Relaxed structures: Ga2AlN3

A uniaxial stress strained Ga2AlN3 along [11-20]. Positive strain is tensile. The atoms and the rest of the lattice relaxed, so that the only stress is the imposed one.

Ga2AlN3 (P3m1), relaxed in LDA:
{"group": "P3m1", "cell": {"a": 3.13, "c": 15.245}, "sites": [["Al", "1b", "1/3", "2/3", 0.3337], ["Al", "1b", "1/3", "2/3", 0.6646], ["Ga", "1b", "1/3", "2/3", 0.9996], ["Ga", "1c", "2/3", "1/3", 0.1688], ["Ga", "1c", "2/3", "1/3", 0.4999], ["Ga", "1c", "2/3", "1/3", 0.8307], ["N", "1b", "1/3", "2/3", 0.1266], ["N", "1b", "1/3", "2/3", 0.4571], ["N", "1b", "1/3", "2/3", 0.7881], ["N", "1c", "2/3", "1/3", 0.2962], ["N", "1c", "2/3", "1/3", 0.6272], ["N", "1c", "2/3", "1/3", 0.9577]]}

Ga2AlN3 (P3m1), -2.4% uniaxial strain along [11-20], relaxed in LDA:
{"group": "Cm", "cell": {"a": 5.463, "b": 3.055, "c": 15.307, "beta": 90.03}, "sites": [["Al", "2a", 0.1657, 0.5, 0.665], ["Al", "2a", 0.1659, 0.5, 0.334], ["Ga", "2a", 0.1655, 0.5, 0], ["Ga", "2a", 0.3343, 0, 0.8311], ["Ga", "2a", 0.3345, 0, 0.5003], ["Ga", "2a", 0.3347, 0, 0.1692], ["N", "2a", 0.1633, 0.5, 0.7877], ["N", "2a", 0.1635, 0.5, 0.4567], ["N", "2a", 0.1637, 0.5, 0.1263], ["N", "2a", 0.3361, 0, 0.6268], ["N", "2a", 0.3363, 0, 0.2958], ["N", "2a", 0.3364, 0, 0.9573]]}

Ga2AlN3 (P3m1), -1.2% uniaxial strain along [11-20], relaxed in LDA:
{"group": "Cm", "cell": {"a": 5.442, "b": 3.093, "c": 15.277, "beta": 90.01}, "sites": [["Al", "2a", 0.1662, 0.5, 0.6648], ["Al", "2a", 0.1663, 0.5, 0.3338], ["Ga", "2a", 0.1661, 0.5, 0.9998], ["Ga", "2a", 0.3338, 0, 0.8309], ["Ga", "2a", 0.3339, 0, 0.5001], ["Ga", "2a", 0.334, 0, 0.169], ["N", "2a", 0.165, 0.5, 0.7879], ["N", "2a", 0.1651, 0.5, 0.4569], ["N", "2a", 0.1652, 0.5, 0.1264], ["N", "2a", 0.3347, 0, 0.627], ["N", "2a", 0.3349, 0, 0.296], ["N", "2a", 0.3349, 0, 0.9575]]}

Ga2AlN3 (P3m1), +1.2% uniaxial strain along [11-20], relaxed in LDA:
{"group": "Cm", "cell": {"a": 5.4, "b": 3.168, "c": 15.214, "beta": 90.01}, "sites": [["Al", "2a", 0.3329, 0, 0.6645], ["Al", "2a", 0.333, 0, 0.3335], ["Ga", "2a", 0.1671, 0.5, 0.8305], ["Ga", "2a", 0.1672, 0.5, 0.4997], ["Ga", "2a", 0.1673, 0.5, 0.1686], ["Ga", "2a", 0.3328, 0, 0.9994], ["N", "2a", 0.1681, 0.5, 0.6273], ["N", "2a", 0.1682, 0.5, 0.2963], ["N", "2a", 0.1682, 0.5, 0.9579], ["N", "2a", 0.3316, 0, 0.7882], ["N", "2a", 0.3317, 0, 0.4573], ["N", "2a", 0.3318, 0, 0.1268]]}

Ga2AlN3 (P3m1), +2.4% uniaxial strain along [11-20], relaxed in LDA:
{"group": "Cm", "cell": {"a": 5.378, "b": 3.205, "c": 15.181, "beta": 90.03}, "sites": [["Al", "2a", 0.3325, 0, 0.6643], ["Al", "2a", 0.3327, 0, 0.3334], ["Ga", "2a", 0.1675, 0.5, 0.8303], ["Ga", "2a", 0.1677, 0.5, 0.4995], ["Ga", "2a", 0.1679, 0.5, 0.1685], ["Ga", "2a", 0.3323, 0, 0.9992], ["N", "2a", 0.1696, 0.5, 0.6275], ["N", "2a", 0.1698, 0.5, 0.2965], ["N", "2a", 0.1699, 0.5, 0.958], ["N", "2a", 0.3298, 0, 0.7884], ["N", "2a", 0.3301, 0, 0.4574], ["N", "2a", 0.3303, 0, 0.127]]}

Ga2AlN3 (P3m1), +2.4% uniaxial strain along [11-20], other dimensions held, relaxed in LDA:
{"group": "Cm", "cell": {"a": 5.421, "b": 3.205, "c": 15.245, "beta": 90.0}, "sites": [["Al", "2a", 0.3327, 0, 0.6644], ["Al", "2a", 0.3329, 0, 0.3334], ["Ga", "2a", 0.1672, 0.5, 0.8303], ["Ga", "2a", 0.1674, 0.5, 0.4995], ["Ga", "2a", 0.1675, 0.5, 0.1684], ["Ga", "2a", 0.3326, 0, 0.9992], ["N", "2a", 0.1688, 0.5, 0.6274], ["N", "2a", 0.169, 0.5, 0.2964], ["N", "2a", 0.169, 0.5, 0.958], ["N", "2a", 0.3308, 0, 0.7884], ["N", "2a", 0.331, 0, 0.4574], ["N", "2a", 0.3311, 0, 0.127]]}
